Relaxed structures: LaGaO3

In LaGaO3, one Ga atom in 8 was replaced by Co, In or Hg. All runs used one cell of 40 atoms, in which the atoms and the lattice relaxed.

Co substituting for Ga in LaGaO3 (Pnma), 1 in 8, spin-polarized, relaxed in HSE06 (doubtful: the run may have ended in a false, metastable or unconverged electronic or spin state):
{"group": "P-1", "cell": {"a": 7.76, "b": 7.804, "c": 9.536, "alpha": 114.08, "beta": 113.93, "gamma": 90.05}, "sites": [["Co", "1b", 0, 0, 0.5], ["Ga", "1f", 0.5, 0, 0.5], ["Ga", "1g", 0, 0.5, 0.5], ["Ga", "1h", 0.5, 0.5, 0.5], ["Ga", "2i", 0.2504, 0.7508, 0.0007], ["Ga", "2i", 0.2511, 0.2504, 0.0014], ["La", "2i", 0.1342, 0.6407, 0.2493], ["La", "2i", 0.1413, 0.1348, 0.2496], ["La", "2i", 0.3565, 0.3644, 0.7502], ["La", "2i", 0.3631, 0.8579, 0.7494], ["O", "2i", 0.0083, 0.7262, 0.4592], ["O", "2i", 0.0198, 0.7988, 0.0388], ["O", "2i", 0.0949, 0.6685, 0.7509], ["O", "2i", 0.1693, 0.0965, 0.7541], ["O", "2i", 0.2021, 0.4817, 0.9632], ["O", "2i", 0.2272, 0.0084, 0.4627], ["O", "2i", 0.2704, 0.4908, 0.5395], ["O", "2i", 0.2995, 0.0202, 0.0406], ["O", "2i", 0.3319, 0.4043, 0.2503], ["O", "2i", 0.4053, 0.834, 0.2516], ["O", "2i", 0.4791, 0.7006, 0.9601], ["O", "2i", 0.4915, 0.7703, 0.5384]]}

Co substituting for Ga in LaGaO3 (Pnma), 1 in 8, spin-polarized, relaxed in PBEsol (doubtful: the run may have ended in a false, metastable or unconverged electronic or spin state):
{"group": "P-1", "cell": {"a": 7.767, "b": 7.793, "c": 9.502, "alpha": 114.17, "beta": 113.93, "gamma": 90.08}, "sites": [["Co", "1b", 0, 0, 0.5], ["Ga", "1f", 0.5, 0, 0.5], ["Ga", "1g", 0, 0.5, 0.5], ["Ga", "1h", 0.5, 0.5, 0.5], ["Ga", "2i", 0.2496, 0.7501, 0.0006], ["Ga", "2i", 0.2514, 0.251, 0.0023], ["La", "2i", 0.1042, 0.1134, 0.251], ["La", "2i", 0.1127, 0.6088, 0.251], ["La", "2i", 0.3856, 0.8931, 0.7495], ["La", "2i", 0.3921, 0.3856, 0.7501], ["O", "2i", 0.0201, 0.2402, 0.0403], ["O", "2i", 0.0524, 0.7666, 0.5394], ["O", "2i", 0.087, 0.1566, 0.7513], ["O", "2i", 0.1557, 0.5817, 0.7506], ["O", "2i", 0.2303, 0.4474, 0.4599], ["O", "2i", 0.2405, 0.5199, 0.0405], ["O", "2i", 0.2605, 0.9806, 0.9611], ["O", "2i", 0.2701, 0.0496, 0.5401], ["O", "2i", 0.3423, 0.9178, 0.2506], ["O", "2i", 0.4201, 0.3452, 0.2505], ["O", "2i", 0.4488, 0.7303, 0.4607], ["O", "2i", 0.4808, 0.2596, 0.9599]]}

Co substituting for Ga in LaGaO3 (Pnma), 1 in 8, spin-polarized, relaxed in r2SCAN (doubtful: the run may have ended in a false, metastable or unconverged electronic or spin state):
{"group": "P-1", "cell": {"a": 7.78, "b": 7.814, "c": 9.527, "alpha": 114.09, "beta": 113.85, "gamma": 90.27}, "sites": [["Co", "1b", 0, 0, 0.5], ["Ga", "1f", 0.5, 0, 0.5], ["Ga", "1g", 0, 0.5, 0.5], ["Ga", "1h", 0.5, 0.5, 0.5], ["Ga", "2i", 0.2498, 0.7501, 0.0007], ["Ga", "2i", 0.2511, 0.2509, 0.0019], ["La", "2i", 0.1093, 0.1168, 0.2504], ["La", "2i", 0.1159, 0.6124, 0.2508], ["La", "2i", 0.3829, 0.8885, 0.7502], ["La", "2i", 0.3882, 0.3832, 0.7506], ["O", "2i", 0.0188, 0.2448, 0.0378], ["O", "2i", 0.046, 0.7654, 0.5381], ["O", "2i", 0.0895, 0.157, 0.7523], ["O", "2i", 0.1553, 0.5851, 0.7508], ["O", "2i", 0.2318, 0.4544, 0.4625], ["O", "2i", 0.2453, 0.5191, 0.0385], ["O", "2i", 0.256, 0.9819, 0.964], ["O", "2i", 0.2681, 0.0435, 0.5379], ["O", "2i", 0.3436, 0.9145, 0.2509], ["O", "2i", 0.4157, 0.3456, 0.2504], ["O", "2i", 0.4557, 0.732, 0.4632], ["O", "2i", 0.4821, 0.2552, 0.9627]]}

In substituting for Ga in LaGaO3 (Pnma), 1 in 8, relaxed in HSE06:
{"group": "P-1", "cell": {"a": 7.853, "b": 7.854, "c": 9.596, "alpha": 113.94, "beta": 113.93, "gamma": 90.34}, "sites": [["Ga", "1f", 0.5, 0, 0.5], ["Ga", "1g", 0, 0.5, 0.5], ["Ga", "1h", 0.5, 0.5, 0.5], ["Ga", "2i", 0.2489, 0.7504, 0.0007], ["Ga", "2i", 0.25, 0.2489, 0.0004], ["In", "1b", 0, 0, 0.5], ["La", "2i", 0.1388, 0.5992, 0.2471], ["La", "2i", 0.1496, 0.1152, 0.2493], ["La", "2i", 0.3595, 0.3954, 0.755], ["La", "2i", 0.3673, 0.8935, 0.7536], ["O", "2i", 0.0135, 0.7142, 0.453], ["O", "2i", 0.0223, 0.2426, 0.044], ["O", "2i", 0.0995, 0.0774, 0.7622], ["O", "2i", 0.1711, 0.6585, 0.7522], ["O", "2i", 0.2012, 0.4806, 0.9614], ["O", "2i", 0.2338, 0.443, 0.4626], ["O", "2i", 0.2861, 0.0635, 0.5479], ["O", "2i", 0.3025, 0.0204, 0.0446], ["O", "2i", 0.3235, 0.8451, 0.2483], ["O", "2i", 0.4038, 0.4151, 0.249], ["O", "2i", 0.48, 0.7676, 0.5379], ["O", "2i", 0.481, 0.2613, 0.9619]]}

In substituting for Ga in LaGaO3 (Pnma), 1 in 8, relaxed in PBEsol:
{"group": "P-1", "cell": {"a": 7.841, "b": 7.843, "c": 9.581, "alpha": 113.94, "beta": 113.95, "gamma": 90.3}, "sites": [["Ga", "1f", 0.5, 0, 0.5], ["Ga", "1g", 0, 0.5, 0.5], ["Ga", "1h", 0.5, 0.5, 0.5], ["Ga", "2i", 0.2489, 0.7505, 0.0007], ["Ga", "2i", 0.2502, 0.2489, 0.0006], ["In", "1b", 0, 0, 0.5], ["La", "2i", 0.1391, 0.5987, 0.2469], ["La", "2i", 0.1503, 0.1152, 0.2495], ["La", "2i", 0.3589, 0.3959, 0.7552], ["La", "2i", 0.3668, 0.8941, 0.7535], ["O", "2i", 0.0137, 0.7134, 0.4515], ["O", "2i", 0.0227, 0.2419, 0.0447], ["O", "2i", 0.0989, 0.076, 0.7623], ["O", "2i", 0.1713, 0.6592, 0.7521], ["O", "2i", 0.1997, 0.4802, 0.9607], ["O", "2i", 0.2334, 0.4418, 0.4622], ["O", "2i", 0.287, 0.0657, 0.5495], ["O", "2i", 0.304, 0.0208, 0.0453], ["O", "2i", 0.3226, 0.8448, 0.2485], ["O", "2i", 0.4045, 0.4151, 0.2491], ["O", "2i", 0.4789, 0.7679, 0.5383], ["O", "2i", 0.4808, 0.2622, 0.9611]]}

In substituting for Ga in LaGaO3 (Pnma), 1 in 8, relaxed in r2SCAN:
{"group": "P-1", "cell": {"a": 7.859, "b": 7.86, "c": 9.615, "alpha": 114.0, "beta": 114.07, "gamma": 90.05}, "sites": [["Ga", "1f", 0.5, 0, 0.5], ["Ga", "1g", 0, 0.5, 0.5], ["Ga", "1h", 0.5, 0.5, 0.5], ["Ga", "2i", 0.249, 0.7505, 0.0006], ["Ga", "2i", 0.2501, 0.2491, 0.0007], ["In", "1b", 0, 0, 0.5], ["La", "2i", 0.1366, 0.6028, 0.2468], ["La", "2i", 0.1461, 0.1173, 0.2493], ["La", "2i", 0.3632, 0.3931, 0.7551], ["La", "2i", 0.3693, 0.8902, 0.7536], ["O", "2i", 0.0124, 0.7148, 0.4546], ["O", "2i", 0.0213, 0.2456, 0.0423], ["O", "2i", 0.0991, 0.0813, 0.7625], ["O", "2i", 0.1679, 0.6587, 0.7521], ["O", "2i", 0.2062, 0.4817, 0.9636], ["O", "2i", 0.2347, 0.4458, 0.4646], ["O", "2i", 0.2852, 0.0611, 0.5459], ["O", "2i", 0.298, 0.0199, 0.0429], ["O", "2i", 0.3266, 0.8454, 0.2483], ["O", "2i", 0.4036, 0.4123, 0.2492], ["O", "2i", 0.4805, 0.7665, 0.5358], ["O", "2i", 0.482, 0.2582, 0.9636]]}

Hg substituting for Ga in LaGaO3 (Pnma), 1 in 8, spin-polarized, relaxed in HSE06:
{"group": "P-1", "cell": {"a": 7.848, "b": 7.973, "c": 9.574, "alpha": 113.73, "beta": 113.85, "gamma": 90.81}, "sites": [["Ga", "1f", 0.5, 0, 0.5], ["Ga", "1g", 0, 0.5, 0.5], ["Ga", "1h", 0.5, 0.5, 0.5], ["Ga", "2i", 0.2493, 0.7534, 0.0022], ["Ga", "2i", 0.2532, 0.2519, 0.0036], ["Hg", "1b", 0, 0, 0.5], ["La", "2i", 0.1424, 0.5968, 0.2462], ["La", "2i", 0.1527, 0.1177, 0.2505], ["La", "2i", 0.3516, 0.4022, 0.7558], ["La", "2i", 0.3645, 0.898, 0.7532], ["O", "2i", 0.0132, 0.6933, 0.4421], ["O", "2i", 0.0234, 0.242, 0.0436], ["O", "2i", 0.0997, 0.0732, 0.7647], ["O", "2i", 0.1745, 0.6681, 0.7569], ["O", "2i", 0.2005, 0.4822, 0.9624], ["O", "2i", 0.2394, 0.4368, 0.464], ["O", "2i", 0.29, 0.0748, 0.5536], ["O", "2i", 0.3048, 0.0231, 0.0464], ["O", "2i", 0.3213, 0.8505, 0.2501], ["O", "2i", 0.4046, 0.4155, 0.2493], ["O", "2i", 0.473, 0.7697, 0.5359], ["O", "2i", 0.4794, 0.2622, 0.9594]]}

Hg substituting for Ga in LaGaO3 (Pnma), 1 in 8, spin-polarized, relaxed in PBEsol:
{"group": "P-1", "cell": {"a": 7.84, "b": 7.947, "c": 9.565, "alpha": 113.68, "beta": 113.93, "gamma": 90.67}, "sites": [["Ga", "1f", 0.5, 0, 0.5], ["Ga", "1g", 0, 0.5, 0.5], ["Ga", "1h", 0.5, 0.5, 0.5], ["Ga", "2i", 0.2489, 0.7532, 0.0018], ["Ga", "2i", 0.2534, 0.2521, 0.0039], ["Hg", "1b", 0, 0, 0.5], ["La", "2i", 0.142, 0.5969, 0.2459], ["La", "2i", 0.1525, 0.1183, 0.2511], ["La", "2i", 0.3519, 0.4024, 0.7562], ["La", "2i", 0.3646, 0.8989, 0.7532], ["O", "2i", 0.0113, 0.6937, 0.4397], ["O", "2i", 0.0237, 0.2427, 0.0449], ["O", "2i", 0.1002, 0.0723, 0.7671], ["O", "2i", 0.1735, 0.6693, 0.7558], ["O", "2i", 0.1997, 0.4818, 0.9615], ["O", "2i", 0.2381, 0.4368, 0.4638], ["O", "2i", 0.2933, 0.077, 0.5561], ["O", "2i", 0.3055, 0.0235, 0.0476], ["O", "2i", 0.32, 0.8499, 0.2498], ["O", "2i", 0.4052, 0.4157, 0.2494], ["O", "2i", 0.4724, 0.7689, 0.5361], ["O", "2i", 0.4801, 0.2628, 0.9594]]}

Hg substituting for Ga in LaGaO3 (Pnma), 1 in 8, spin-polarized, relaxed in r2SCAN:
{"group": "P-1", "cell": {"a": 7.855, "b": 7.965, "c": 9.601, "alpha": 113.74, "beta": 114.08, "gamma": 90.29}, "sites": [["Ga", "1f", 0.5, 0, 0.5], ["Ga", "1g", 0, 0.5, 0.5], ["Ga", "1h", 0.5, 0.5, 0.5], ["Ga", "2i", 0.2492, 0.7537, 0.0019], ["Ga", "2i", 0.2534, 0.2523, 0.0044], ["Hg", "1b", 0, 0, 0.5], ["La", "2i", 0.1391, 0.6014, 0.2455], ["La", "2i", 0.1481, 0.1207, 0.2509], ["La", "2i", 0.3564, 0.4, 0.7564], ["La", "2i", 0.3671, 0.8951, 0.7536], ["O", "2i", 0.0093, 0.6934, 0.441], ["O", "2i", 0.0222, 0.2469, 0.0422], ["O", "2i", 0.1002, 0.0777, 0.7669], ["O", "2i", 0.1697, 0.6701, 0.7561], ["O", "2i", 0.2071, 0.4833, 0.9643], ["O", "2i", 0.2397, 0.44, 0.4664], ["O", "2i", 0.2916, 0.0738, 0.5524], ["O", "2i", 0.2992, 0.0232, 0.0456], ["O", "2i", 0.324, 0.8508, 0.2498], ["O", "2i", 0.4039, 0.413, 0.2495], ["O", "2i", 0.4728, 0.7677, 0.5338], ["O", "2i", 0.4813, 0.2579, 0.962]]}
